Relaxed structures: Cu2Sn

In Cu2Sn, one Sn atom in 8 was replaced by Ge, As or In. All runs used one cell of 24 atoms, in which the atoms and the lattice relaxed.

Ge substituting for Sn in Cu2Sn (P4/nmm), 1 in 8, relaxed in r2SCAN:
{"group": "I4mm", "cell": {"a": 7.763, "c": 12.3}, "sites": [["Cu", "2a", 0, 0, 0.1464], ["Cu", "2a", 0, 0, 0.6318], ["Cu", "4b", 0, 0.5, 0.1282], ["Cu", "8c", 0.2455, 0.2455, 0.3673], ["Cu", "8d", 0, 0.2451, 0.0001], ["Cu", "8d", 0, 0.2459, 0.4977], ["Ge", "2a", 0, 0, 0.3538], ["Sn", "2a", 0, 0, 0.8427], ["Sn", "4b", 0, 0.5, 0.3437], ["Sn", "8c", 0.2492, 0.2492, 0.6553]]}

Ge substituting for Sn in Cu2Sn (P4/nmm), 1 in 8, relaxed in PBEsol:
{"group": "I4mm", "cell": {"a": 7.7, "c": 12.289}, "sites": [["Cu", "2a", 0, 0, 0.1448], ["Cu", "2a", 0, 0, 0.6315], ["Cu", "4b", 0, 0.5, 0.1278], ["Cu", "8c", 0.2456, 0.2456, 0.3678], ["Cu", "8d", 0, 0.2454, 0], ["Cu", "8d", 0, 0.246, 0.4979], ["Ge", "2a", 0, 0, 0.3514], ["Sn", "2a", 0, 0, 0.8416], ["Sn", "4b", 0, 0.5, 0.3423], ["Sn", "8c", 0.2495, 0.2495, 0.6569]]}

As substituting for Sn in Cu2Sn (P4/nmm), 1 in 8, relaxed in r2SCAN:
{"group": "I4mm", "cell": {"a": 7.786, "c": 12.288}, "sites": [["As", "2a", 0, 0, 0.3576], ["Cu", "2a", 0, 0, 0.1459], ["Cu", "2a", 0, 0, 0.6323], ["Cu", "4b", 0, 0.5, 0.1272], ["Cu", "8c", 0.2475, 0.2475, 0.3672], ["Cu", "8d", 0, 0.2444, 0.0004], ["Cu", "8d", 0, 0.2458, 0.4972], ["Sn", "2a", 0, 0, 0.8429], ["Sn", "4b", 0, 0.5, 0.3442], ["Sn", "8c", 0.2484, 0.2484, 0.6547]]}

As substituting for Sn in Cu2Sn (P4/nmm), 1 in 8, relaxed in PBEsol:
{"group": "I4mm", "cell": {"a": 7.715, "c": 12.286}, "sites": [["As", "2a", 0, 0, 0.3546], ["Cu", "2a", 0, 0, 0.1442], ["Cu", "2a", 0, 0, 0.6319], ["Cu", "4b", 0, 0.5, 0.1269], ["Cu", "8c", 0.2469, 0.2469, 0.3678], ["Cu", "8d", 0, 0.2448, 0.0001], ["Cu", "8d", 0, 0.246, 0.4977], ["Sn", "2a", 0, 0, 0.8417], ["Sn", "4b", 0, 0.5, 0.3424], ["Sn", "8c", 0.249, 0.249, 0.6566]]}

In substituting for Sn in Cu2Sn (P4/nmm), 1 in 8, relaxed in r2SCAN:
{"group": "I4mm", "cell": {"a": 7.776, "c": 12.434}, "sites": [["Cu", "2a", 0, 0, 0.1271], ["Cu", "2a", 0, 0, 0.6325], ["Cu", "4b", 0, 0.5, 0.1317], ["Cu", "8c", 0.2499, 0.2499, 0.3689], ["Cu", "8d", 0, 0.2488, 0.5009], ["Cu", "8d", 0, 0.2524, 0.9993], ["In", "2a", 0, 0, 0.3412], ["Sn", "2a", 0, 0, 0.8452], ["Sn", "4b", 0, 0.5, 0.3442], ["Sn", "8c", 0.2478, 0.2478, 0.1566]]}

In substituting for Sn in Cu2Sn (P4/nmm), 1 in 8, relaxed in PBEsol:
{"group": "I4mm", "cell": {"a": 7.714, "c": 12.415}, "sites": [["Cu", "2a", 0, 0, 0.1276], ["Cu", "2a", 0, 0, 0.6315], ["Cu", "4b", 0, 0.5, 0.131], ["Cu", "8c", 0.2498, 0.2498, 0.3694], ["Cu", "8d", 0, 0.2492, 0.5007], ["Cu", "8d", 0, 0.2517, 0.9993], ["In", "2a", 0, 0, 0.3404], ["Sn", "2a", 0, 0, 0.8432], ["Sn", "4b", 0, 0.5, 0.3426], ["Sn", "8c", 0.2482, 0.2482, 0.1581]]}
